Relaxed structures: Ag12Sn3Sb

One point defect at a time was put into Ag12Sn3Sb: Ag vacancy (site 5 of 8); Sn-on-Ag antisite (site 5 of 8); Sn vacancy (site 1 of 3). The perfect cell has 32 atoms. Its lattice was held, and the atoms relaxed.

A neutral Ag vacancy (site 5 of 8) in Ag12Sn3Sb (Pmm2), 32-atom cell, relaxed in r2SCAN (VASP):
{"group": "Fmm2", "cell": {"a": 9.606, "b": 12.13, "c": 20.855}, "sites": [["Ag", "4a", 0, 0, 0.0828], ["Ag", "4a", 0, 0, 0.3292], ["Ag", "4a", 0, 0, 0.5831], ["Ag", "8b", 0.25, 0.25, 0.1688], ["Ag", "8b", 0.25, 0.25, 0.4179], ["Ag", "8c", 0, 0.1224, 0.4577], ["Ag", "8c", 0, 0.1237, 0.7108], ["Ag", "8c", 0, 0.1258, 0.2088], ["Ag", "8c", 0, 0.1272, 0.9606], ["Ag", "16e", 0.2478, 0.1247, 0.5416], ["Ag", "16e", 0.2487, 0.1253, 0.7908], ["Sb", "8d", 0.2437, 0, 0.9152], ["Sn", "8c", 0, 0.2465, 0.8315], ["Sn", "8c", 0, 0.25, 0.0823], ["Sn", "8d", 0.2484, 0, 0.6689]]}

A neutral Ag vacancy (site 5 of 8) in Ag12Sn3Sb (Pmm2), 32-atom cell, relaxed in PBEsol (VASP):
{"group": "Fmm2", "cell": {"a": 9.506, "b": 11.936, "c": 20.602}, "sites": [["Ag", "4a", 0, 0, 0.0825], ["Ag", "4a", 0, 0, 0.3298], ["Ag", "4a", 0, 0, 0.5824], ["Ag", "8b", 0.25, 0.25, 0.169], ["Ag", "8b", 0.25, 0.25, 0.4185], ["Ag", "8c", 0, 0.1221, 0.4576], ["Ag", "8c", 0, 0.1235, 0.7107], ["Ag", "8c", 0, 0.1256, 0.2091], ["Ag", "8c", 0, 0.1267, 0.961], ["Ag", "16e", 0.2478, 0.1248, 0.5413], ["Ag", "16e", 0.2495, 0.1253, 0.7907], ["Sb", "8d", 0.243, 0, 0.9141], ["Sn", "8c", 0, 0.2447, 0.8324], ["Sn", "8c", 0, 0.2499, 0.5831], ["Sn", "8d", 0.2488, 0, 0.6681]]}

A neutral Sn-on-Ag antisite (site 5 of 8) in Ag12Sn3Sb (Pmm2), 32-atom cell, relaxed in r2SCAN (VASP):
{"group": "Fmm2", "cell": {"a": 9.606, "b": 12.13, "c": 20.855}, "sites": [["Ag", "4a", 0, 0, 0.0817], ["Ag", "4a", 0, 0, 0.3283], ["Ag", "4a", 0, 0, 0.5825], ["Ag", "8b", 0.25, 0.25, 0.1664], ["Ag", "8b", 0.25, 0.25, 0.4181], ["Ag", "8c", 0, 0.1246, 0.2081], ["Ag", "8c", 0, 0.125, 0.9611], ["Ag", "8c", 0, 0.1292, 0.4633], ["Ag", "8c", 0, 0.1303, 0.7061], ["Ag", "16e", 0.2472, 0.13, 0.2878], ["Ag", "16e", 0.2495, 0.1258, 0.5423], ["Sb", "8d", 0.2394, 0, 0.4204], ["Sn", "4a", 0, 0, 0.8268], ["Sn", "8c", 0, 0.2428, 0.3353], ["Sn", "8c", 0, 0.2471, 0.0829], ["Sn", "8d", 0.2491, 0, 0.6682]]}

A neutral Sn-on-Ag antisite (site 5 of 8) in Ag12Sn3Sb (Pmm2), 32-atom cell, relaxed in PBEsol (VASP):
{"group": "Fmm2", "cell": {"a": 9.506, "b": 11.936, "c": 20.602}, "sites": [["Ag", "4a", 0, 0, 0.081], ["Ag", "4a", 0, 0, 0.3286], ["Ag", "4a", 0, 0, 0.5823], ["Ag", "8b", 0.25, 0.25, 0.1671], ["Ag", "8b", 0.25, 0.25, 0.4186], ["Ag", "8c", 0, 0.1241, 0.2082], ["Ag", "8c", 0, 0.1242, 0.9603], ["Ag", "8c", 0, 0.1286, 0.4632], ["Ag", "8c", 0, 0.1303, 0.7063], ["Ag", "16e", 0.248, 0.129, 0.2885], ["Ag", "16e", 0.2496, 0.1259, 0.5421], ["Sb", "8d", 0.2387, 0, 0.4198], ["Sn", "4a", 0, 0, 0.8262], ["Sn", "8c", 0, 0.2419, 0.3357], ["Sn", "8c", 0, 0.247, 0.0834], ["Sn", "8d", 0.2493, 0, 0.6673]]}

A neutral Sn vacancy (site 1 of 3) in Ag12Sn3Sb (Pmm2), 32-atom cell, relaxed in r2SCAN (VASP):
{"group": "Fmm2", "cell": {"a": 9.606, "b": 12.13, "c": 20.855}, "sites": [["Ag", "8c", 0, 0.1219, 0.0368], ["Ag", "8c", 0, 0.1237, 0.7958], ["Ag", "8c", 0, 0.1249, 0.2923], ["Ag", "8c", 0, 0.1286, 0.5381], ["Ag", "8c", 0, 0.243, 0.9175], ["Ag", "8c", 0, 0.25, 0.1684], ["Ag", "8d", 0.2462, 0, 0.8344], ["Ag", "8d", 0.2499, 0, 0.5771], ["Ag", "16e", 0.2472, 0.1229, 0.9574], ["Ag", "16e", 0.2496, 0.1272, 0.7114], ["Sb", "4a", 0, 0, 0.1688], ["Sb", "4a", 0, 0, 0.6691], ["Sn", "4a", 0, 0, 0.4162], ["Sn", "8b", 0.25, 0.25, 0.0805], ["Sn", "8b", 0.25, 0.25, 0.3362]]}

A neutral Sn vacancy (site 1 of 3) in Ag12Sn3Sb (Pmm2), 32-atom cell, relaxed in PBEsol (VASP):
{"group": "Fmm2", "cell": {"a": 9.506, "b": 11.936, "c": 20.602}, "sites": [["Ag", "8c", 0, 0.1221, 0.037], ["Ag", "8c", 0, 0.1237, 0.7955], ["Ag", "8c", 0, 0.1251, 0.2918], ["Ag", "8c", 0, 0.1282, 0.5383], ["Ag", "8c", 0, 0.2436, 0.9178], ["Ag", "8c", 0, 0.2498, 0.6692], ["Ag", "8d", 0.2464, 0, 0.8338], ["Ag", "8d", 0.2495, 0, 0.5781], ["Ag", "16e", 0.2473, 0.1227, 0.9575], ["Ag", "16e", 0.2495, 0.1261, 0.7112], ["Sb", "4a", 0, 0, 0.1671], ["Sb", "4a", 0, 0, 0.6675], ["Sn", "4a", 0, 0, 0.4155], ["Sn", "8b", 0.25, 0.25, 0.0815], ["Sn", "8b", 0.25, 0.25, 0.3362]]}
